Relaxed structures: IrCo5

Biaxial strain was applied to IrCo5 in the (100) plane. Positive strain is tensile. Indices refer to the conventional cell of the ordered crystal (Amm2). On the hexagonal axes of the simpler crystal in which Co and Ir aren't told apart, (100) is of the type {0001}. The atoms and the rest of the lattice relaxed, so that the only stress is the imposed one.

IrCo5 (Amm2), -2% biaxial strain in the (100) plane, spin-polarized, relaxed in PBE (VASP):
{"group": "Amm2", "cell": {"a": 4.148, "b": 2.525, "c": 12.896}, "sites": [["Co", "2a", 0, 0, 0.2267], ["Co", "2a", 0, 0, 0.5535], ["Co", "2a", 0, 0, 0.8895], ["Co", "2b", 0.5, 0, 0.4391], ["Co", "2b", 0.5, 0, 0.7812], ["Ir", "2b", 0.5, 0, 0.11]]}

IrCo5 (Amm2), -1% biaxial strain in the (100) plane, spin-polarized, relaxed in PBE (VASP):
{"group": "Amm2", "cell": {"a": 4.123, "b": 2.551, "c": 13.028}, "sites": [["Co", "2a", 0, 0, 0.1106], ["Co", "2a", 0, 0, 0.4469], ["Co", "2a", 0, 0, 0.773], ["Co", "2b", 0.5, 0, 0.2189], ["Co", "2b", 0.5, 0, 0.5607], ["Ir", "2b", 0.5, 0, 0.8899]]}

IrCo5 (Amm2), +1% biaxial strain in the (100) plane, spin-polarized, relaxed in PBE (VASP):
{"group": "Amm2", "cell": {"a": 4.07, "b": 2.603, "c": 13.291}, "sites": [["Co", "2a", 0, 0, 0.1107], ["Co", "2a", 0, 0, 0.4476], ["Co", "2a", 0, 0, 0.7724], ["Co", "2b", 0.5, 0, 0.2192], ["Co", "2b", 0.5, 0, 0.5605], ["Ir", "2b", 0.5, 0, 0.8897]]}

IrCo5 (Amm2), +2% biaxial strain in the (100) plane, spin-polarized, relaxed in PBE (VASP):
{"group": "Amm2", "cell": {"a": 4.042, "b": 2.628, "c": 13.423}, "sites": [["Co", "2a", 0, 0, 0.1108], ["Co", "2a", 0, 0, 0.448], ["Co", "2a", 0, 0, 0.772], ["Co", "2b", 0.5, 0, 0.2193], ["Co", "2b", 0.5, 0, 0.5604], ["Ir", "2b", 0.5, 0, 0.8895]]}

IrCo5 (Amm2), +2% biaxial strain in the (100) plane, other dimensions held, spin-polarized, relaxed in PBE (VASP):
{"group": "Amm2", "cell": {"a": 4.097, "b": 2.628, "c": 13.423}, "sites": [["Co", "2a", 0, 0, 0.1107], ["Co", "2a", 0, 0, 0.4475], ["Co", "2a", 0, 0, 0.7723], ["Co", "2b", 0.5, 0, 0.2194], ["Co", "2b", 0.5, 0, 0.5604], ["Ir", "2b", 0.5, 0, 0.8897]]}
